Relaxed structures: Ta4WRu3

In Ta4WRu3, every Ta atom was replaced by Ti or Mo. Each began in the structure of Ta4WRu3, and the atoms and the lattice relaxed within its symmetry.

Ta4WRu3 (I4/mmm), relaxed in r2SCAN-L (VASP):
{"group": "I4/mmm", "cell": {"a": 4.513, "c": 12.705}, "sites": [["Ru", "2b", 0, 0, 0.5], ["Ru", "4e", 0, 0, 0.2541], ["Ta", "8g", 0, 0.5, 0.1245], ["W", "2a", 0, 0, 0]]}

Ta4WRu3 (I4/mmm), relaxed in SCAN (VASP):
{"group": "I4/mmm", "cell": {"a": 4.467, "c": 12.609}, "sites": [["Ru", "2b", 0, 0, 0.5], ["Ru", "4e", 0, 0, 0.2541], ["Ta", "8g", 0, 0.5, 0.124], ["W", "2a", 0, 0, 0]]}

Ti4WRu3 (I4/mmm), relaxed in PBEsol (our DFT code):
{"group": "I4/mmm", "cell": {"a": 4.333, "c": 12.319}, "sites": [["Ru", "2b", 0, 0, 0.5], ["Ru", "4e", 0, 0, 0.2498], ["Ti", "8g", 0, 0.5, 0.126], ["W", "2a", 0, 0, 0]]}

Ti4WRu3 (I4/mmm), relaxed in r2SCAN-L (VASP):
{"group": "I4/mmm", "cell": {"a": 4.378, "c": 12.452}, "sites": [["Ru", "2b", 0, 0, 0.5], ["Ru", "4e", 0, 0, 0.2498], ["Ti", "8g", 0, 0.5, 0.126], ["W", "2a", 0, 0, 0]]}

Ti4WRu3 (I4/mmm), relaxed in SCAN (VASP):
{"group": "I4/mmm", "cell": {"a": 4.351, "c": 12.366}, "sites": [["Ru", "2b", 0, 0, 0.5], ["Ru", "4e", 0, 0, 0.2496], ["Ti", "8g", 0, 0.5, 0.1259], ["W", "2a", 0, 0, 0]]}

Mo4WRu3 (I4/mmm), unstable to distortion according to a learned potential, relaxed in PBEsol (our DFT code):
{"group": "I4/mmm", "cell": {"a": 4.48, "c": 11.798}, "sites": [["Mo", "8g", 0, 0.5, 0.1247], ["Ru", "2b", 0, 0, 0.5], ["Ru", "4e", 0, 0, 0.2584], ["W", "2a", 0, 0, 0]]}

Mo4WRu3 (I4/mmm), unstable to distortion according to a learned potential, relaxed in SCAN (VASP):
{"group": "I4/mmm", "cell": {"a": 4.476, "c": 11.94}, "sites": [["Mo", "8g", 0, 0.5, 0.1247], ["Ru", "2b", 0, 0, 0.5], ["Ru", "4e", 0, 0, 0.2616], ["W", "2a", 0, 0, 0]]}

Mo4WRu3 (I4/mmm), held on the lattice of Ta4WRu3, relaxed in r2SCAN (our DFT code):
{"group": "I4/mmm", "cell": {"a": 4.491, "c": 12.659}, "sites": [["Mo", "8g", 0, 0.5, 0.1254], ["Ru", "2b", 0, 0, 0.5], ["Ru", "4e", 0, 0, 0.2704], ["W", "2a", 0, 0, 0]]}

Mo4WRu3 (I4/mmm), held on the lattice of Ta4WRu3, relaxed in PBEsol (our DFT code):
{"group": "I4/mmm", "cell": {"a": 4.471, "c": 12.577}, "sites": [["Mo", "8g", 0, 0.5, 0.1256], ["Ru", "2b", 0, 0, 0.5], ["Ru", "4e", 0, 0, 0.2682], ["W", "2a", 0, 0, 0]]}

Mo4WRu3 (I4/mmm), held on the lattice of Ta4WRu3, relaxed in SCAN (VASP):
{"group": "I4/mmm", "cell": {"a": 4.467, "c": 12.609}, "sites": [["Mo", "8g", 0, 0.5, 0.1254], ["Ru", "2b", 0, 0, 0.5], ["Ru", "4e", 0, 0, 0.2703], ["W", "2a", 0, 0, 0]]}
